Crystal record: Mn5Co3Pt2 (P4/mmm)

This crystal was modelled from Fe5Co3Pt2 (P4/mmm; itself made from CoFe by substitution) by replacing Fe by Mn.

GPAW relaxed the cell in PBE, with GPAW's PBE PAW data sets, plane waves to 650 eV, Gaussian smearing of 0.1 eV. A copy was also relaxed with the machine-learned potential MACE-MPA-0.

Computing times, on virtual CPUs of a shared server
Method | k-points | One run
PBE (GPAW) | 11×11×2 | 6.2 min on 8 CPUs
MACE-MPA-0 | n/a | under 1 s on 1 CPU
One run is the wall time to compute the 10-atom cell from scratch, at fixed geometry with those k-points, plus any analysis of its bands, orbitals and charges, which differs between methods.

The density of states is a broadened average over interpolated bands, and can be 20% or more from the value at the Fermi level itself. The formation energy's elemental references include antiferromagnetic fcc Mn. The spins were started parallel, and another order may lie lower.

Property | Method and value
Formation energy (eV/atom) | PBE gives −0.114, MACE-MPA-0 gives −0.186
Spin moment per atom (μB) | PBE gives 2.02
Volume per atom (Å³) | PBE gives 12.97, MACE-MPA-0 gives 13.18
Bulk modulus (GPa) | MACE-MPA-0 gives 184
Density of states at E_F (states/eV per atom) | PBE gives 0.82

It has no band gap in PBE, and the states at the Fermi level are mainly Mn d and Co d.

At 0 K, MACE-MPA-0 finds no imaginary vibration in a supercell of 40 atoms.

The crystal is tetragonal, P4/mmm (No. 123), with a = 2.864 Å, c = 15.815 Å. Its sites are Mn 2g (0, 0, 0.0902), 2g (0, 0, 0.2721), 1b (0, 0, 1/2); Co 1c (1/2, 1/2, 0), 2h (1/2, 1/2, 0.1799); Pt 2h (1/2, 1/2, 0.3831).